Trigonal Sr3Zn6As2PSb3 from first principles

Sr3Zn6As2PSb3 was modelled from SrZn2AsSb (P3m1; itself made from SrMg2As2 by substitution) by replacing 33.3% of the As by P in an ordered pattern.

Method
PBEsol: plane-wave DFT (VASP), gave the structure
PET-OMAD-S: machine-learned potential, relaxed for itself

Computing times, on virtual CPUs of a shared server
Method | k-points | One run
PBEsol (VASP) | 5×5×5 | 3.1 min on 2 CPUs
PET-OMAD-S | n/a | under 1 s on 1 CPU
One run is the wall time to compute the 15-atom cell from scratch, at fixed geometry with those k-points, plus any analysis of its bands, orbitals and charges, which differs between methods.

The density of states is a broadened average over interpolated bands, and can be 20% or more from the value at the Fermi level itself. The formation energy's elemental references include orthorhombic P.

Structure
data_Sr3Zn6As2PSb3
_symmetry_space_group_name_H-M 'P31m'
_symmetry_Int_Tables_number 157
_cell_length_a 7.469
_cell_length_b 7.469
_cell_length_c 7.395
_cell_angle_alpha 90
_cell_angle_beta 90
_cell_angle_gamma 120
loop_
_atom_site_label
_atom_site_fract_x
_atom_site_fract_y
_atom_site_fract_z
Zn1 0 0.3236 0.6393
Zn2 0 0 0.3928
Zn3 0.3333 0.6667 0.3799
P1 0 0 0.7296
As1 0.3333 0.6667 0.7278
Sr1 0 0.6683 0.9803
Sb1 0 0.3317 0.2678

Properties
Property | PBEsol | PET-OMAD-S
Formation energy (eV/atom) | −0.536 | −0.546
Volume per atom (Å³) | 23.82 | 23.71
Bulk modulus (GPa) | n/a | 53
Density of states within 0.4 eV of E_F (states/eV per atom) | 0.07 | n/a

It has no band gap in PBEsol. Local-orbital revPBE in the program SIESTA disagrees on the volume per atom, giving 26.10 Å³. MS2 in the program VASP has no result, as its relaxation didn't settle in 14 steps.

Stability
At 0 K, PET-OMAD-S finds no imaginary vibration at the zone centre.